Relaxed structures: Sr2PtZn7

In Sr2PtZn7, one Zn atom in 21 (site 4 of 5) was replaced by Al, Ni or Au. All runs used one cell of 30 atoms, in which the atoms and the lattice relaxed.

Sr2PtZn7 (C222), relaxed in r2SCAN:
{"group": "C222", "cell": {"a": 5.982, "b": 6.026, "c": 10.952}, "sites": [["Pt", "2a", 0, 0, 0], ["Sr", "4k", 0.25, 0.25, 0.7525], ["Zn", "2b", 0, 0.5, 0], ["Zn", "2c", 0, 0.5, 0.5], ["Zn", "2d", 0, 0, 0.5], ["Zn", "4k", 0.25, 0.25, 0.1299], ["Zn", "4k", 0.25, 0.25, 0.368]]}

Sr2PtZn7 (C222), relaxed in PBEsol:
{"group": "C222", "cell": {"a": 5.918, "b": 5.96, "c": 10.899}, "sites": [["Pt", "2a", 0, 0, 0], ["Sr", "4k", 0.25, 0.25, 0.7528], ["Zn", "2b", 0, 0.5, 0], ["Zn", "2c", 0, 0.5, 0.5], ["Zn", "2d", 0, 0, 0.5], ["Zn", "4k", 0.25, 0.25, 0.1319], ["Zn", "4k", 0.25, 0.25, 0.367]]}

Sr2PtZn7 (C222), relaxed in HISS:
{"group": "C222", "cell": {"a": 6.017, "b": 6.072, "c": 11.146}, "sites": [["Pt", "2a", 0, 0, 0], ["Sr", "4k", 0.25, 0.25, 0.7532], ["Zn", "2b", 0, 0.5, 0], ["Zn", "2c", 0, 0.5, 0.5], ["Zn", "2d", 0, 0, 0.5], ["Zn", "4k", 0.25, 0.25, 0.1284], ["Zn", "4k", 0.25, 0.25, 0.3653]]}

Sr2PtZn7 (C222), relaxed in HSE06:
{"group": "C222", "cell": {"a": 6.039, "b": 6.092, "c": 11.166}, "sites": [["Pt", "2a", 0, 0, 0], ["Sr", "4k", 0.25, 0.25, 0.754], ["Zn", "2b", 0, 0.5, 0], ["Zn", "2c", 0, 0.5, 0.5], ["Zn", "2d", 0, 0, 0.5], ["Zn", "4k", 0.25, 0.25, 0.1284], ["Zn", "4k", 0.25, 0.25, 0.3651]]}

Al substituting for Zn (site 4 of 5) in Sr2PtZn7 (C222), 1 in 21, relaxed in r2SCAN:
30
Lattice="4.2412 -4.2439 0 4.3773 8.6239 0 0 0 10.7957" pbc="T T T"
Pt 4.287 0.045 0.015
Zn 2.166 2.167 0.012
Zn 6.659 2.288 0
Zn 6.291 6.427 0
Zn 2.102 -0.013 1.34
Zn 2.23 4.348 1.34
Zn 6.475 4.357 1.503
Sr 4.255 -2.093 2.585
Sr 4.318 2.183 2.585
Sr 4.355 6.479 2.836
Zn 6.381 0.012 3.92
Zn 2.192 0.079 3.92
Zn 6.475 4.357 4.132
Zn 2.331 -2.009 5.381
Zn 4.287 0.045 5.416
Zn 0.112 0.208 5.388
Zn 6.242 2.1 5.381
Zn 2.166 2.167 5.412
Zn 4.22 4.127 5.388
Al 4.355 6.479 6.518
Zn 4.331 -2.039 6.939
Zn 4.242 2.13 6.939
Sr 6.475 4.357 8.008
Sr 2.164 0.032 8.206
Sr 6.409 0.059 8.206
Zn 4.355 6.479 9.13
Zn 4.188 -2.173 9.535
Zn 4.385 2.263 9.535
Pt 4.399 4.498 10.786
Pt 4.31 8.461 10.786

Al substituting for Zn (site 4 of 5) in Sr2PtZn7 (C222), 1 in 21, relaxed in PBEsol:
30
Lattice="4.1874 -4.1907 0 4.335 8.5292 0 0 0 10.7638" pbc="T T T"
Pt 4.237 0.049 0.012
Zn 2.143 2.145 0.007
Zn 6.557 2.28 0
Zn 6.251 6.348 0
Zn 2.068 -0.014 1.341
Zn 2.218 4.304 1.341
Zn 6.404 4.314 1.552
Sr 4.205 -2.062 2.565
Sr 4.268 2.161 2.565
Sr 4.31 6.409 2.827
Zn 6.302 0.013 3.876
Zn 2.171 0.085 3.876
Zn 6.404 4.314 4.134
Zn 2.313 -1.965 5.362
Zn 4.237 0.049 5.397
Zn 0.13 0.216 5.37
Zn 2.143 2.145 5.392
Zn 6.16 2.063 5.362
Zn 4.156 4.073 5.37
Al 4.31 6.409 6.506
Zn 4.284 -2.007 6.943
Zn 4.189 2.105 6.943
Sr 6.404 4.314 7.974
Sr 2.136 0.029 8.195
Sr 6.337 0.069 8.195
Zn 4.31 6.409 9.102
Zn 4.142 -2.146 9.484
Zn 4.332 2.244 9.484
Pt 8.435 4.182 10.759
Pt 4.373 4.446 10.759

Al substituting for Zn (site 4 of 5) in Sr2PtZn7 (C222), 1 in 21, relaxed in HSE06:
30
Lattice="4.2764 -4.2885 0 4.4254 8.7264 0 0 0 10.9996" pbc="T T T"
Pt 4.326 0.05 0.008
Zn 2.188 2.194 0.009
Zn 6.764 2.324 0.005
Zn 6.313 6.502 0.005
Zn 2.12 -0.013 1.338
Zn 2.256 4.401 1.338
Zn 6.539 4.413 1.525
Sr 4.285 -2.117 2.603
Sr 4.368 2.217 2.603
Sr 4.401 6.557 2.892
Zn 6.432 0.006 3.939
Zn 2.22 0.094 3.939
Zn 6.539 4.413 4.208
Zn 2.361 -2 5.484
Zn 4.326 0.05 5.523
Zn 0.144 0.218 5.495
Zn 6.291 2.1 5.484
Zn 2.188 2.194 5.516
Zn 4.232 4.17 5.495
Al 4.401 6.557 6.649
Zn 4.373 -2.058 7.124
Zn 4.279 2.158 7.124
Sr 6.539 4.413 8.151
Sr 2.183 0.028 8.396
Sr 6.469 0.072 8.396
Zn 4.401 6.557 9.269
Zn 4.203 -2.211 9.756
Zn 4.449 2.311 9.756
Pt 4.446 4.584 10.982
Pt 4.355 8.531 10.982

Ni substituting for Zn (site 4 of 5) in Sr2PtZn7 (C222), 1 in 21, relaxed in r2SCAN:
30
Lattice="4.2354 -4.2342 0 4.3714 8.6047 0 0 0 10.7215" pbc="T T T"
Pt 4.281 0.045 0.002
Zn 2.163 2.163 0.004
Zn 2.096 -0.012 1.32
Zn 2.23 4.337 1.32
Zn 6.466 4.348 1.517
Sr 4.242 -2.098 2.583
Sr 4.319 2.189 2.583
Sr 4.349 6.465 2.786
Zn 6.361 -0.002 3.886
Zn 2.201 0.093 3.886
Zn 6.466 4.348 4.181
Zn 2.121 -1.972 5.431
Zn 0.144 0.01 5.422
Zn 4.281 0.045 5.362
Zn 6.441 2.063 5.431
Zn 2.163 2.163 5.367
Zn 4.182 4.316 5.422
Ni 4.349 6.465 6.556
Zn 4.291 -2.066 6.807
Zn 4.27 2.157 6.807
Sr 6.466 4.348 7.898
Sr 2.17 0.037 8.145
Sr 6.391 0.054 8.145
Zn 4.349 6.465 8.933
Zn 4.171 -2.186 9.473
Zn 4.391 2.277 9.473
Zn 6.676 2.284 10.706
Pt 4.404 4.529 10.696
Zn 6.257 6.411 10.706
Pt 4.293 8.4 10.696

Ni substituting for Zn (site 4 of 5) in Sr2PtZn7 (C222), 1 in 21, relaxed in PBEsol:
30
Lattice="4.1753 -4.1708 0 4.3135 8.4801 0 0 0 10.7313" pbc="T T T"
Zn 2.061 -0.015 1.339
Zn 2.206 4.278 1.339
Zn 6.378 4.286 1.563
Sr 4.188 -2.061 2.59
Sr 4.254 2.153 2.59
Sr 4.29 6.372 2.781
Zn 6.279 0.007 3.872
Zn 2.163 0.085 3.872
Zn 6.378 4.286 4.153
Zn 2.092 -1.952 5.434
Zn 0.131 0.009 5.423
Zn 4.221 0.046 5.361
Zn 6.351 2.045 5.434
Zn 2.134 2.132 5.367
Zn 4.137 4.254 5.423
Ni 4.29 6.372 6.611
Zn 4.237 -2.031 6.833
Zn 4.205 2.123 6.833
Sr 6.378 4.286 7.897
Sr 2.128 0.026 8.143
Sr 6.314 0.066 8.143
Zn 4.29 6.372 8.984
Zn 4.128 -2.144 9.428
Zn 4.315 2.236 9.428
Pt 4.221 0.046 10.728
Zn 2.134 2.132 10.728
Zn 6.534 2.265 10.718
Pt 8.397 4.134 10.715
Pt 4.359 4.438 10.715
Zn 6.222 6.307 10.718

Ni substituting for Zn (site 4 of 5) in Sr2PtZn7 (C222), 1 in 21, relaxed in HSE06:
30
Lattice="4.2762 -4.2846 0 4.4639 8.7575 0 0 0 10.8492" pbc="T T T"
Zn 2.201 2.205 0.005
Zn 2.119 -0.006 1.307
Zn 2.282 4.416 1.307
Zn 6.571 4.442 1.516
Sr 4.286 -2.113 2.577
Sr 4.392 2.239 2.577
Sr 4.433 6.584 2.84
Zn 6.434 0.001 3.896
Zn 2.243 0.124 3.896
Zn 6.571 4.442 4.228
Zn 4.339 0.063 5.438
Zn 2.201 2.205 5.446
Zn 2.164 -1.975 5.51
Zn 0.164 0.032 5.5
Zn 6.514 2.101 5.51
Zn 4.237 4.378 5.5
Ni 4.433 6.584 6.567
Zn 4.359 -2.071 6.955
Zn 4.319 2.197 6.955
Sr 6.571 4.442 7.974
Sr 2.208 0.048 8.284
Sr 6.469 0.077 8.284
Zn 4.433 6.584 8.947
Zn 4.192 -2.233 9.65
Zn 4.485 2.359 9.65
Pt 4.339 0.063 10.846
Zn 6.837 2.336 10.833
Pt 4.481 4.675 10.804
Zn 6.304 6.547 10.833
Pt 4.384 8.493 10.804

Au substituting for Zn (site 4 of 5) in Sr2PtZn7 (C222), 1 in 21, relaxed in r2SCAN:
30
Lattice="4.233 -4.2367 0 4.3757 8.6164 0 0 0 10.8217" pbc="T T T"
Pt 4.281 0.048 0.005
Zn 2.164 2.166 -0.001
Zn 6.565 2.389 0.009
Pt 8.469 4.278 0.002
Pt 4.467 4.434 0.002
Zn 6.372 6.323 0.009
Zn 2.068 -0.046 1.289
Zn 2.26 4.378 1.289
Zn 6.468 4.356 1.635
Sr 4.264 -2.069 2.574
Sr 4.297 2.165 2.574
Sr 4.352 6.474 2.846
Zn 6.371 0.006 3.901
Zn 2.191 0.089 3.901
Zn 6.468 4.356 4.195
Zn 2.322 -1.985 5.391
Zn 4.281 0.048 5.409
Zn 0.131 0.206 5.391
Zn 6.239 2.08 5.391
Zn 2.164 2.166 5.411
Zn 4.197 4.126 5.391
Au 4.352 6.474 6.628
Zn 4.352 -2.01 6.943
Zn 4.209 2.105 6.943
Sr 6.468 4.356 7.973
Sr 2.131 0.004 8.233
Sr 6.43 0.092 8.233
Zn 4.352 6.474 9.258
Zn 4.206 -2.143 9.518
Zn 4.355 2.238 9.518

Au substituting for Zn (site 4 of 5) in Sr2PtZn7 (C222), 1 in 21, relaxed in PBEsol:
30
Lattice="4.1791 -4.1811 0 4.3391 8.5224 0 0 0 10.7898" pbc="T T T"
Pt 4.232 0.053 0.006
Zn 2.143 2.144 0.001
Zn 6.499 2.349 0.01
Pt 8.382 4.227 0.003
Pt 4.422 4.403 0.003
Zn 6.305 6.28 0.01
Zn 2.044 -0.037 1.311
Zn 2.242 4.324 1.311
Zn 6.402 4.315 1.642
Sr 4.209 -2.043 2.561
Sr 4.256 2.15 2.561
Sr 4.312 6.405 2.848
Zn 6.292 0.009 3.863
Zn 2.173 0.097 3.863
Zn 6.402 4.315 4.182
Zn 2.299 -1.946 5.378
Zn 4.232 0.053 5.388
Zn 0.142 0.21 5.377
Zn 2.143 2.144 5.391
Zn 6.166 2.053 5.378
Zn 4.144 4.078 5.377
Au 4.312 6.405 6.6
Zn 4.307 -1.974 6.945
Zn 4.158 2.081 6.945
Sr 6.402 4.315 7.942
Sr 2.107 0.007 8.216
Sr 6.357 0.1 8.216
Zn 4.312 6.405 9.196
Zn 4.154 -2.12 9.477
Zn 4.311 2.227 9.477

Au substituting for Zn (site 4 of 5) in Sr2PtZn7 (C222), 1 in 21, relaxed in HISS:
30
Lattice="4.2506 -4.2551 0 4.4561 8.7159 0 0 0 10.9553" pbc="T T T"
Pt 4.319 0.069 0.001
Zn 2.194 2.196 0.002
Zn 6.654 2.489 0.008
Pt 8.526 4.335 0
Pt 4.568 4.518 0
Zn 6.44 6.364 0.008
Zn 2.066 -0.055 1.254
Zn 2.322 4.448 1.254
Zn 6.547 4.427 1.709
Sr 4.286 -2.067 2.577
Sr 4.352 2.204 2.577
Sr 4.422 6.554 2.903
Zn 6.415 0.016 3.884
Zn 2.223 0.121 3.884
Zn 6.547 4.427 4.301
Zn 2.339 -1.942 5.474
Zn 4.319 0.069 5.463
Zn 0.179 0.213 5.473
Zn 6.299 2.079 5.474
Zn 2.194 2.196 5.464
Zn 4.209 4.179 5.473
Au 4.422 6.554 6.693
Zn 4.402 -1.996 7.067
Zn 4.236 2.133 7.067
Sr 6.547 4.427 8.034
Sr 2.155 0.011 8.372
Sr 6.483 0.126 8.372
Zn 4.422 6.554 9.333
Zn 4.222 -2.157 9.67
Zn 4.416 2.294 9.67

Au substituting for Zn (site 4 of 5) in Sr2PtZn7 (C222), 1 in 21, relaxed in HSE06:
30
Lattice="4.2697 -4.2724 0 4.4487 8.724 0 0 0 11.0048" pbc="T T T"
Zn 2.195 2.196 0
Zn 6.638 2.491 0.008
Pt 8.536 4.351 0.005
Pt 4.572 4.493 0.005
Zn 6.47 6.352 0.008
Zn 2.073 -0.063 1.258
Zn 2.316 4.455 1.258
Zn 6.554 4.422 1.719
Sr 4.304 -2.08 2.593
Sr 4.355 2.199 2.593
Sr 4.419 6.558 2.887
Zn 6.437 0.013 3.899
Zn 2.221 0.107 3.899
Zn 6.554 4.422 4.302
Zn 2.318 -1.961 5.502
Zn 4.329 0.06 5.481
Zn 0.17 0.184 5.5
Zn 6.341 2.08 5.502
Zn 2.195 2.196 5.482
Zn 4.219 4.208 5.5
Au 4.419 6.558 6.779
Zn 4.406 -2.017 7.083
Zn 4.253 2.136 7.083
Sr 6.554 4.422 8.089
Sr 2.158 0.007 8.41
Sr 6.501 0.113 8.41
Zn 4.419 6.558 9.422
Zn 4.247 -2.158 9.692
Zn 4.411 2.278 9.692
Pt 4.329 0.06 11.002
